Crystal record: YAgCr2O6 (Pmn21)

The starting structure is that of NaYTi2O6 (Pmn21), with Ti replaced by Cr, and Na replaced by Ag.

VASP relaxed the atoms and the lattice in PBE+U, with PBE PAW potentials (O, Cr_pv, Y_sv, Ag), a 520 eV cutoff, Gaussian smearing of 0.05 eV, U = 3.7 eV on Cr d and 3×4×4 k-points along the computed cell's own vectors. r2SCAN was run once at that geometry, with no U, from the same starting spins. Its potential for Cr has the 3p shell in the core. The spins are collinear and spin–orbit coupling is left out, so no moment has an orbital part. An atom's moment is the part within a sphere round it, so the atoms' moments needn't add up to the cell's. In a test, such moments on V to Ni lay typically 0.2 to 0.4 μB from measured ordered moments. In a test, a search of spin orders like the one below ended with antiparallel spins for three in four known antiferromagnets, and with parallel ones for seven in eight ferromagnets.

Computing times, on virtual CPUs of a shared server
Method | k-points | Work | Runs | Total CPU time
PBE+U (VASP) | 3×4×4 | 1 cell of 20 atoms, relaxed | 8 | 2.3 h
r2SCAN (VASP) | 3×4×4 | 1 cell of 20 atoms, fixed geometry | 1 | 32 min
A total includes any relaxation, mostly from another method's geometry, and further runs for band edges, spin states, other properties or references, whose cells and meshes can differ.

In a metal, r2SCAN tends to overstate moments. The PBE+U formation energy is against the pure elements, each relaxed by the same method but with no U on Cr. It includes the fitted corrections of Wang et al. (2021) that the Materials Project uses: −0.687 eV for each O and −1.999 eV for each Cr. In a test on known compounds, such values lay typically 0.05 eV per atom from measured enthalpies, and over 0.18 in one case of ten. It doesn't show whether the crystal is stable against other compounds.

The crystal is orthorhombic, Pmn21 (No. 31), with a = 7.571 Å, b = 5.534 Å, c = 5.338 Å. These and the sites are of the conventional cell, and the computed one has 20 atoms.

Element | Site | Position | Spin moment in PBE+U (μB) | Spin moment in r2SCAN (μB)
O | 2a | 0, 0.2176, 0.4109 | −0.20 | −0.15
O | 2a | 0, 0.7118, 0.1079 | −0.16 | −0.10
O | 4b | 0.3007, 0.4368, 0.1834 | −0.18 | −0.12
O | 4b | 0.2012, 0.0467, 0.8011 | −0.20 | −0.17
Cr | 4b | 0.2488, 0.7384, 0.0006 | 2.77 | 2.55
Y | 2a | 0, 0.8184, 0.5153 | 0.02 | 0.03
Ag | 2a | 0, 0.2841, 0.9958 | −0.41 | −0.35

Net spin moment of the 20-atom cell: PBE+U gives 8.00 μB, r2SCAN gives 8.00 μB
Formation energy: PBE+U gives −2.217 eV/atom
Volume: PBE+U gives 11.18 Å³ per atom

In PBE+U the state given has antiparallel spins that don't cancel, and no gap or one of under 0.1 eV. Its spins started with sizes of 4 μB on Cr. The crystal was first relaxed from a start with parallel spins, and two other patterns of signs were then tried at that geometry. The first state is the one given. The nearest other had antiparallel spins that cancel, and lay 80 meV per atom of Cr above it. An order that wasn't tried may lie lower. The relaxation kept the symmetry of the atoms and their starting spins. Any distortions of under 0.02 Å were then averaged out.